Pb2CaWO6 (Fm-3m)

Pb2CaWO6 was derived from Sr2CaWO6 (P21/c) by relaxing it anew from a structure of space group Fm-3m, then replacing Sr by Pb.

How was it computed?
PBEsol: plane-wave DFT (VASP), gave the structure
HSE06@PBE: hybrid DFT (GPAW), at the PBEsol geometry
PET-OMat-S: machine-learned potential, relaxed for itself

Computing times, on virtual CPUs of a shared server
Method | k-points | One run
PBEsol (VASP) | 6×6×6 | not given
HSE06@PBE (GPAW) | 3×3×3 | 2.2 min on 4 CPUs
PET-OMat-S | n/a | under 1 s on 1 CPU
One run is the wall time to compute the 10-atom cell from scratch, at fixed geometry with those k-points, plus any analysis of its bands, orbitals and charges, which differs between methods.

A machine-learned potential finds that this structure, once disturbed, distorts and gains at least 75 meV per atom. The HSE06@PBE k-mesh misses a band edge, which was reached by a step of 0.54 eV along the PBEsol bands. Spin-orbit coupling is left out of the properties listed below, though the crystal holds Pb and W.

Where are the atoms?
The crystal is cubic (Fm-3m). Its primitive cell in POSCAR format:
Pb2CaWO6
1.0
0 4.1364 4.1364
4.1364 0 4.1364
4.1364 4.1364 0
O Ca Pb W
6 1 2 1
Direct
0.7682 0.7682 0.2318
0.7682 0.2318 0.7682
0.2318 0.7682 0.2318
0.7682 0.2318 0.2318
0.2318 0.2318 0.7682
0.2318 0.7682 0.7682
0.5 0.5 0.5
0.75 0.75 0.75
0.25 0.25 0.25
0 0 0

What does the calculation predict?
Property | Method and value
Band gap (eV) | PBEsol gives 2.32, HSE06@PBE gives 4.06
Formation energy (eV/atom) | PBEsol gives −1.990
Volume per atom (Å³) | PBEsol gives 14.15, PET-OMat-S gives 14.84
Long-wavelength refractive index | PBEsol gives 2.61

In PBEsol the gap is direct; the valence edge is mainly O p; the conduction edge is mainly Pb p.

What is known of its stability?
At 0 K, PBEsol finds it unstable, with imaginary vibration at the zone centre (down to 198i cm⁻¹).